Relaxed structures: ZrNi4Sn

In ZrNi4Sn, one Sn atom in 4 was replaced by Ga or Sb. All runs used one cell of 24 atoms, in which the atoms and the lattice relaxed.

Ga substituting for Sn in ZrNi4Sn (F-43m), 1 in 4, relaxed in r2SCAN (VASP):
{"group": "P-43m", "cell": {"a": 6.836}, "sites": [["Ga", "1a", 0, 0, 0], ["Ni", "4e", 0.375, 0.375, 0.625], ["Ni", "12i", 0.1241, 0.1241, 0.6266], ["Sn", "3c", 0, 0.5, 0.5], ["Zr", "4e", 0.2425, 0.2425, 0.2425]]}

Ga substituting for Sn in ZrNi4Sn (F-43m), 1 in 4, relaxed in PBEsol (VASP):
{"group": "P-43m", "cell": {"a": 6.805}, "sites": [["Ga", "1a", 0, 0, 0], ["Ni", "4e", 0.375, 0.375, 0.625], ["Ni", "12i", 0.1241, 0.1241, 0.6265], ["Sn", "3c", 0, 0.5, 0.5], ["Zr", "4e", 0.2428, 0.2428, 0.2428]]}

Sb substituting for Sn in ZrNi4Sn (F-43m), 1 in 4, spin-polarized, relaxed in r2SCAN (VASP):
{"group": "P-43m", "cell": {"a": 6.877}, "sites": [["Ni", "4e", 0.3755, 0.3755, 0.6245], ["Ni", "12i", 0.1255, 0.1255, 0.6231], ["Sb", "1a", 0, 0, 0], ["Sn", "3c", 0, 0.5, 0.5], ["Zr", "4e", 0.2506, 0.2506, 0.2506]]}

Sb substituting for Sn in ZrNi4Sn (F-43m), 1 in 4, spin-polarized, relaxed in PBEsol (VASP):
{"group": "P-43m", "cell": {"a": 6.84}, "sites": [["Ni", "4e", 0.3756, 0.3756, 0.6244], ["Ni", "12i", 0.1254, 0.1254, 0.6231], ["Sb", "1a", 0, 0, 0], ["Sn", "3c", 0, 0.5, 0.5], ["Zr", "4e", 0.2504, 0.2504, 0.2504]]}
